Relaxed structures: Cd6HgTe7

One point defect at a time was put into Cd6HgTe7: Cd vacancy (site 1 of 6); Cd vacancy (site 4 of 6); H interstitial. The perfect cell has 28 atoms. Its lattice was held, and the atoms relaxed.

Cd6HgTe7 (P1), relaxed in r2SCAN (our DFT code):
28
Lattice="-7.6909 2.3208 -0.0019 0 9.2833 0 1.3949 -4.6417 -13.8372" pbc="T T T"
Te -1.399 0 -13.336
Te -1.399 4.642 -13.336
Cd -2.104 -2.321 -11.862
Cd -2.104 2.321 -11.862
Te -4.899 2.321 -11.365
Te -4.899 6.962 -11.365
Cd -5.597 0 -9.885
Cd -5.597 4.642 -9.885
Te -0.702 -2.321 -9.389
Te -0.702 2.321 -9.389
Cd -1.4 0 -7.909
Cd -1.4 4.642 -7.909
Te -4.196 0 -7.414
Te -4.196 4.641 -7.414
Cd -4.898 2.321 -5.935
Cd -4.898 6.962 -5.935
Te -0.001 0 -5.437
Te -0.001 4.641 -5.437
Cd -0.695 2.321 -3.955
Cd -0.695 6.962 -3.955
Te -3.492 2.321 -3.468
Te -3.492 6.962 -3.468
Hg -4.196 4.642 -1.978
Hg -4.196 9.284 -1.978
Te -6.999 4.641 -1.482
Te -6.999 9.283 -1.482
Cd -7.689 2.321 -0.001
Cd -7.689 6.963 -0.001

Cd6HgTe7 (P1), relaxed in PBEsol (our DFT code):
28
Lattice="-7.611 2.2974 -0.0025 0 9.1896 0 1.3793 -4.5948 -13.6923" pbc="T T T"
Cd 1.378 -4.595 -13.691
Cd 1.378 0 -13.691
Te -1.388 0 -13.196
Te -1.388 4.595 -13.196
Cd -2.082 -2.297 -11.735
Cd -2.082 2.297 -11.735
Te -4.849 2.297 -11.247
Te -4.849 6.892 -11.247
Cd -5.538 0 -9.783
Cd -5.538 4.595 -9.783
Te -0.694 -2.297 -9.29
Te -0.694 2.297 -9.29
Cd -1.384 0 -7.825
Cd -1.384 4.595 -7.825
Te -4.152 0 -7.338
Te -4.152 4.595 -7.338
Cd -4.846 2.297 -5.875
Cd -4.846 6.892 -5.875
Te 0 0 -5.379
Te 0 4.594 -5.379
Cd -0.688 2.297 -3.914
Cd -0.688 6.892 -3.914
Te -3.457 2.297 -3.433
Te -3.457 6.892 -3.433
Hg -4.154 4.595 -1.959
Hg -4.154 9.19 -1.959
Te -6.928 4.595 -1.466
Te -6.928 9.189 -1.466

Cd6HgTe7 (P1), relaxed in r2SCAN+D4 (our DFT code):
28
Lattice="-7.6575 2.3109 -0.002 0 9.2435 0 1.3886 -4.6218 -13.7767" pbc="T T T"
Te -1.394 0 -13.277
Te -1.394 4.622 -13.277
Cd -2.095 -2.311 -11.809
Cd -2.095 2.311 -11.809
Te -4.878 2.311 -11.316
Te -4.878 6.933 -11.316
Cd -5.573 0 -9.842
Cd -5.573 4.622 -9.842
Te -0.699 -2.311 -9.348
Te -0.699 2.311 -9.348
Cd -1.394 0 -7.873
Cd -1.394 4.622 -7.873
Te -4.178 0 -7.382
Te -4.178 4.622 -7.382
Cd -4.876 2.311 -5.91
Cd -4.876 6.933 -5.91
Te -0.001 0 -5.413
Te -0.001 4.622 -5.413
Cd -0.692 2.311 -3.937
Cd -0.692 6.933 -3.937
Te -3.477 2.311 -3.454
Te -3.477 6.933 -3.454
Hg -4.177 4.622 -1.97
Hg -4.177 9.244 -1.97
Te -6.969 4.622 -1.475
Te -6.969 9.243 -1.475
Cd -7.656 2.311 -0.001
Cd -7.656 6.933 -0.001

Cd6HgTe7 (started in P1), relaxed in LDA (CP2K):
{"group": "Cm", "cell": {"a": 15.131, "b": 4.567, "c": 13.68, "beta": 95.74}, "sites": [["Cd", "2a", 0.0003, 0, 0.9998], ["Cd", "2a", 0.0713, 0.5, 0.2858], ["Cd", "2a", 0.1426, 0, 0.5713], ["Cd", "2a", 0.2143, 0.5, 0.8568], ["Cd", "2a", 0.3572, 0.5, 0.4291], ["Cd", "2a", 0.4285, 0, 0.7145], ["Hg", "2a", 0.286, 0, 0.143], ["Te", "2a", 0.0355, 0, 0.3927], ["Te", "2a", 0.107, 0.5, 0.6783], ["Te", "2a", 0.1788, 0, 0.9637], ["Te", "2a", 0.2499, 0.5, 0.2506], ["Te", "2a", 0.3213, 0, 0.5359], ["Te", "2a", 0.3929, 0.5, 0.8214], ["Te", "2a", 0.465, 0, 0.1069]]}

A neutral Cd vacancy (site 1 of 6) in Cd6HgTe7 (P1), 28-atom cell, relaxed in r2SCAN (our DFT code):
27
Lattice="-7.6909 2.3208 -0.0019 0 9.2833 0 1.3949 -4.6417 -13.8372" pbc="T T T"
Te -1.382 -0.015 -13.358
Te -1.173 4.654 -13.396
Cd -2.161 -2.399 -11.906
Cd -2.073 2.387 -11.946
Te -4.971 6.935 -11.62
Te -4.873 2.323 -11.403
Cd -5.521 -0.109 -10.001
Cd -5.54 4.726 -9.965
Te -0.664 -2.33 -9.439
Te -0.672 2.324 -9.42
Cd -1.378 -0.011 -7.933
Cd -1.38 4.647 -7.918
Te -4.196 -0.009 -7.447
Te -4.195 4.647 -7.424
Cd -4.904 2.311 -5.922
Cd -4.896 6.967 -5.914
Te -0.024 -0.002 -5.413
Te -0.017 4.653 -5.391
Cd -0.679 2.325 -3.853
Cd -0.672 6.965 -3.831
Te -3.519 2.298 -3.429
Te -3.532 6.996 -3.407
Hg -4.331 4.645 -1.95
Hg -4.306 9.279 -1.755
Te -7.064 4.499 -1.359
Te -7.073 9.473 -1.325
Cd -7.642 6.974 -0.106

A neutral Cd vacancy (site 1 of 6) in Cd6HgTe7 (P1), 28-atom cell, relaxed in PBEsol (our DFT code):
27
Lattice="-7.611 2.2974 -0.0025 0 9.1896 0 1.3793 -4.5948 -13.6923" pbc="T T T"
Te -1.11 4.61 -13.273
Te -1.366 -0.017 -13.213
Cd -2.142 -2.39 -11.789
Cd -2.04 2.377 -11.826
Te -4.94 6.857 -11.565
Te -4.817 2.299 -11.294
Cd -5.462 -0.122 -9.921
Cd -5.477 4.687 -9.878
Te -0.656 -2.31 -9.348
Te -0.659 2.305 -9.32
Cd -1.365 -0.013 -7.852
Cd -1.36 4.602 -7.82
Te -4.159 -0.013 -7.384
Te -4.154 4.604 -7.356
Cd -4.86 2.287 -5.872
Cd -4.848 6.898 -5.85
Te -0.032 -0.003 -5.349
Te -0.02 4.612 -5.31
Cd -0.672 2.3 -3.794
Cd -0.671 6.903 -3.758
Te -3.492 2.277 -3.395
Te -3.508 6.924 -3.358
Hg -4.294 4.592 -1.916
Hg -4.257 9.195 -1.744
Te -7.011 4.412 -1.308
Te -7.005 9.418 -1.268
Cd -7.556 6.903 -0.121

A neutral Cd vacancy (site 1 of 6) in Cd6HgTe7 (P1), 28-atom cell, relaxed in r2SCAN+D4 (our DFT code):
27
Lattice="-7.6575 2.3109 -0.002 0 9.2435 0 1.3886 -4.6218 -13.7767" pbc="T T T"
Te -1.373 -0.015 -13.3
Te -1.133 4.636 -13.347
Cd -2.15 -2.395 -11.86
Cd -2.053 2.385 -11.898
Te -4.955 6.902 -11.603
Te -4.845 2.315 -11.358
Cd -5.495 -0.115 -9.974
Cd -5.512 4.712 -9.93
Te -0.659 -2.322 -9.402
Te -0.665 2.317 -9.377
Cd -1.374 -0.012 -7.901
Cd -1.372 4.628 -7.875
Te -4.183 -0.013 -7.425
Te -4.179 4.629 -7.395
Cd -4.888 2.299 -5.904
Cd -4.878 6.938 -5.886
Te -0.03 -0.003 -5.387
Te -0.021 4.635 -5.353
Cd -0.678 2.312 -3.824
Cd -0.675 6.94 -3.798
Te -3.511 2.286 -3.417
Te -3.526 6.968 -3.384
Hg -4.321 4.62 -1.938
Hg -4.289 9.245 -1.736
Te -7.045 4.456 -1.333
Te -7.049 9.454 -1.298
Cd -7.602 6.944 -0.114

A neutral Cd vacancy (site 1 of 6) in Cd6HgTe7 (P1), 28-atom cell, relaxed in LDA (CP2K):
27
Lattice="-7.5657 2.2837 -0.0023 0 9.1348 0 1.3714 -4.5674 -13.6109" pbc="T T T"
Te -1.084 4.585 -13.198
Te -1.357 -0.017 -13.131
Cd -2.027 2.368 -11.755
Cd -2.135 -2.379 -11.719
Te -4.926 6.817 -11.526
Te -4.789 2.288 -11.229
Cd -5.43 -0.125 -9.87
Cd -5.443 4.666 -9.823
Te -0.653 -2.298 -9.294
Te -0.653 2.293 -9.264
Cd -1.356 -0.013 -7.805
Cd -1.349 4.575 -7.768
Te -4.135 -0.016 -7.347
Te -4.129 4.578 -7.315
Cd -4.832 2.272 -5.843
Cd -4.817 6.857 -5.814
Te -0.032 -0.005 -5.314
Te -0.018 4.586 -5.271
Cd -0.663 2.284 -3.766
Cd -0.668 6.863 -3.726
Te -3.471 2.264 -3.377
Te -3.49 6.88 -3.332
Hg -4.27 4.559 -1.898
Hg -4.226 9.145 -1.742
Te -6.978 4.365 -1.285
Te -6.965 9.379 -1.245
Cd -7.509 6.862 -0.126

A neutral Cd vacancy (site 4 of 6) in Cd6HgTe7 (P1), 28-atom cell, relaxed in r2SCAN (our DFT code):
27
Lattice="-7.6909 2.3208 -0.0019 0 9.2833 0 1.3949 -4.6417 -13.8372" pbc="T T T"
Cd 1.391 -0.007 -13.831
Cd -6.285 6.963 -13.814
Te -1.419 -0.003 -13.311
Te -1.408 4.652 -13.293
Cd -2.071 -2.321 -11.721
Cd -2.08 2.325 -11.75
Te -4.92 2.313 -11.343
Te -4.924 6.984 -11.317
Cd -5.673 0.009 -9.75
Cd -5.7 4.642 -9.845
Te -0.768 2.187 -9.267
Te -0.768 -2.146 -9.23
Cd -1.368 4.65 -8.011
Te -4.01 0.015 -7.459
Te -4.188 4.627 -7.407
Cd -4.973 2.238 -5.975
Cd -4.885 7.035 -6.017
Te -0.097 -0.025 -5.697
Te 0.006 4.643 -5.465
Cd -0.622 2.208 -4.068
Cd -0.639 7.052 -4.038
Te -3.463 2.313 -3.511
Te -3.467 6.963 -3.494
Hg -4.17 4.629 -1.987
Hg -4.164 9.287 -1.979
Te -6.998 4.631 -1.517
Te -6.992 9.289 -1.5

A neutral Cd vacancy (site 4 of 6) in Cd6HgTe7 (P1), 28-atom cell, relaxed in PBEsol (our DFT code):
27
Lattice="-7.611 2.2974 -0.0025 0 9.1896 0 1.3793 -4.5948 -13.6923" pbc="T T T"
Cd -6.227 6.894 -13.666
Te -1.413 -0.004 -13.165
Te -1.402 4.611 -13.131
Cd -2.054 -2.289 -11.567
Cd -2.057 2.299 -11.607
Te -4.877 2.287 -11.222
Te -4.886 6.916 -11.184
Cd -5.657 4.59 -9.735
Cd -5.621 0.014 -9.63
Te -0.771 -2.078 -9.086
Te -0.78 2.119 -9.129
Cd -1.342 4.604 -7.946
Te -3.906 0.017 -7.399
Te -4.137 4.578 -7.334
Cd -4.818 6.975 -5.964
Cd -4.922 2.202 -5.926
Te -0.112 -0.032 -5.702
Te 0.016 4.595 -5.421
Cd -0.614 2.174 -4.05
Cd -0.627 6.987 -4.013
Te -3.426 2.287 -3.486
Te -3.425 6.897 -3.46
Hg -4.129 4.582 -1.971
Hg -4.118 9.196 -1.947
Te -6.932 4.581 -1.515
Te -6.924 9.2 -1.493
Cd -0.01 4.588 0

A neutral Cd vacancy (site 4 of 6) in Cd6HgTe7 (P1), 28-atom cell, relaxed in r2SCAN+D4 (our DFT code):
27
Lattice="-7.6575 2.3109 -0.002 0 9.2435 0 1.3886 -4.6218 -13.7767" pbc="T T T"
Cd -6.261 6.934 -13.752
Te -1.418 -0.004 -13.25
Te -1.406 4.635 -13.221
Cd -2.067 -2.306 -11.653
Cd -2.072 2.312 -11.688
Te -4.904 2.302 -11.296
Te -4.911 6.954 -11.259
Cd -5.685 4.617 -9.797
Cd -5.651 0.014 -9.697
Te -0.771 -2.114 -9.167
Te -0.777 2.153 -9.205
Cd -1.356 4.63 -7.986
Te -3.957 0.017 -7.436
Te -4.166 4.607 -7.376
Cd -4.95 2.221 -5.956
Cd -4.853 7.012 -5.995
Te -0.102 -0.028 -5.705
Te 0.013 4.624 -5.446
Cd -0.617 2.193 -4.066
Cd -0.633 7.027 -4.029
Te -3.446 2.302 -3.501
Te -3.448 6.935 -3.478
Hg -4.153 4.608 -1.981
Hg -4.143 9.249 -1.962
Te -6.972 4.608 -1.519
Te -6.964 9.252 -1.498
Cd -0.008 4.614 -0.001

A neutral Cd vacancy (site 4 of 6) in Cd6HgTe7 (P1), 28-atom cell, relaxed in LDA (CP2K):
27
Lattice="-7.5657 2.2837 -0.0023 0 9.1348 0 1.3714 -4.5674 -13.6109" pbc="T T T"
Cd -6.19 6.854 -13.583
Te -1.408 -0.005 -13.085
Te -1.393 4.584 -13.046
Cd -2.041 -2.273 -11.49
Cd -2.041 2.285 -11.53
Te -4.848 2.273 -11.156
Te -4.859 6.874 -11.112
Cd -5.629 4.561 -9.675
Cd -5.587 0.017 -9.569
Te -0.784 2.082 -9.056
Te -0.77 -2.046 -9.016
Cd -1.33 4.575 -7.906
Te -3.856 0.018 -7.362
Te -4.11 4.549 -7.291
Cd -4.894 2.185 -5.893
Cd -4.786 6.937 -5.931
Te -0.123 -0.031 -5.697
Te 0.017 4.571 -5.393
Cd -0.611 2.158 -4.034
Cd -0.622 6.952 -3.992
Te -3.406 2.271 -3.467
Te -3.404 6.857 -3.44
Hg -4.105 4.554 -1.96
Hg -4.092 9.141 -1.93
Te -6.892 4.551 -1.512
Te -6.882 9.146 -1.486
Cd -0.013 4.559 -0.003

A neutral H interstitial in Cd6HgTe7 (P1), 28-atom cell, relaxed in r2SCAN (our DFT code):
29
Lattice="-7.6909 2.3208 -0.0019 0 9.2833 0 1.3949 -4.6417 -13.8372" pbc="T T T"
Cd 1.292 4.515 -13.764
Cd 1.298 0.141 -13.713
Te -1.488 4.609 -13.264
Te -1.467 0.032 -13.234
Cd -2.125 -2.318 -11.831
Cd -2.173 2.317 -11.758
Te -4.929 6.952 -11.371
Te -4.954 2.332 -11.308
Cd -5.662 -0.022 -9.91
Cd -5.624 4.665 -9.848
Te -0.738 -2.34 -9.367
Te -0.717 2.337 -9.335
Cd -1.42 -0.008 -7.917
Cd -1.403 4.648 -7.858
Te -4.215 -0.022 -7.485
Te -4.197 4.659 -7.407
Cd -4.898 2.295 -6.03
Cd -4.894 6.984 -5.951
Te 0.025 -0.017 -5.485
Te 0.011 4.65 -5.406
Cd -0.801 2.285 -4.107
Cd -0.695 6.993 -3.971
Te -3.552 2.224 -3.557
Te -3.466 7.06 -3.522
Hg -3.96 4.642 -2.082
Hg -4.173 9.281 -1.932
H -5.83 4.65 -1.701
Te -7.007 9.277 -1.492
Te 0.089 2.333 -1.374

A neutral H interstitial in Cd6HgTe7 (P1), 28-atom cell, relaxed in PBEsol (our DFT code):
29
Lattice="-7.611 2.2974 -0.0025 0 9.1896 0 1.3793 -4.5948 -13.6923" pbc="T T T"
Cd 1.297 0.138 -13.572
Cd 1.285 4.477 -13.618
Te -1.446 0.026 -13.101
Te -1.469 4.56 -13.132
Cd -2.102 -2.302 -11.711
Cd -2.152 2.295 -11.643
Te -4.901 2.305 -11.185
Te -4.874 6.885 -11.248
Cd -5.602 -0.022 -9.796
Cd -5.566 4.618 -9.749
Te -0.733 -2.315 -9.272
Te -0.711 2.31 -9.246
Cd -1.409 -0.007 -7.837
Cd -1.39 4.599 -7.784
Te -4.172 -0.018 -7.393
Te -4.153 4.612 -7.332
Cd -4.853 2.281 -5.96
Cd -4.845 6.909 -5.89
Te 0.018 -0.02 -5.429
Te 0.009 4.606 -5.356
Cd -0.788 2.266 -4.068
Cd -0.695 6.918 -3.931
Te -3.515 2.211 -3.511
Te -3.439 6.976 -3.477
Hg -3.901 4.591 -2.045
Hg -4.14 9.188 -1.914
H -5.761 4.605 -1.685
Te -6.938 9.187 -1.481
Te 0.064 2.312 -1.36

A neutral H interstitial in Cd6HgTe7 (P1), 28-atom cell, relaxed in r2SCAN+D4 (our DFT code):
29
Lattice="-7.6575 2.3109 -0.002 0 9.2435 0 1.3886 -4.6218 -13.7767" pbc="T T T"
Cd 1.298 0.144 -13.656
Cd 1.291 4.496 -13.707
Te -1.459 0.035 -13.179
Te -1.478 4.585 -13.204
Cd -2.111 -2.308 -11.785
Cd -2.168 2.306 -11.704
Te -4.935 2.321 -11.256
Te -4.903 6.924 -11.324
Cd -5.639 -0.025 -9.866
Cd -5.597 4.648 -9.807
Te -0.737 -2.33 -9.327
Te -0.712 2.327 -9.296
Cd -1.414 -0.008 -7.884
Cd -1.396 4.627 -7.823
Te -4.197 -0.023 -7.451
Te -4.178 4.64 -7.374
Cd -4.88 2.286 -6.006
Cd -4.87 6.954 -5.922
Te 0.023 -0.019 -5.461
Te 0.014 4.63 -5.383
Cd -0.796 2.276 -4.09
Cd -0.692 6.96 -3.953
Te -3.539 2.218 -3.543
Te -3.452 7.024 -3.5
Hg -3.953 4.618 -2.064
Hg -4.147 9.245 -1.923
H -5.811 4.629 -1.694
Te -6.97 9.239 -1.49
Te 0.07 2.325 -1.366

A neutral H interstitial in Cd6HgTe7 (P1), 28-atom cell, relaxed in LDA (CP2K):
29
Lattice="-7.5657 2.2837 -0.0023 0 9.1348 0 1.3714 -4.5674 -13.6109" pbc="T T T"
Cd 1.301 0.134 -13.494
Cd 1.281 4.454 -13.54
Te -1.46 4.528 -13.059
Te -1.43 0.033 -13.024
Cd -2.083 -2.289 -11.651
Cd -2.142 2.284 -11.569
Te -4.838 6.848 -11.183
Te -4.872 2.29 -11.113
Cd -5.57 -0.025 -9.734
Cd -5.529 4.596 -9.695
Te -0.731 -2.303 -9.22
Te -0.703 2.297 -9.191
Cd -1.399 -0.007 -7.794
Cd -1.382 4.57 -7.737
Te -4.146 -0.02 -7.346
Te -4.129 4.586 -7.289
Cd -4.832 2.269 -5.93
Cd -4.815 6.867 -5.849
Te 0.013 -0.023 -5.396
Te 0.009 4.579 -5.324
Cd -0.781 2.252 -4.04
Cd -0.694 6.875 -3.904
Te -3.497 2.206 -3.496
Te -3.422 6.922 -3.446
Hg -3.892 4.556 -2.015
Hg -4.116 9.14 -1.911
H -5.718 4.576 -1.68
Te -6.892 9.134 -1.474
Te 0.05 2.3 -1.351
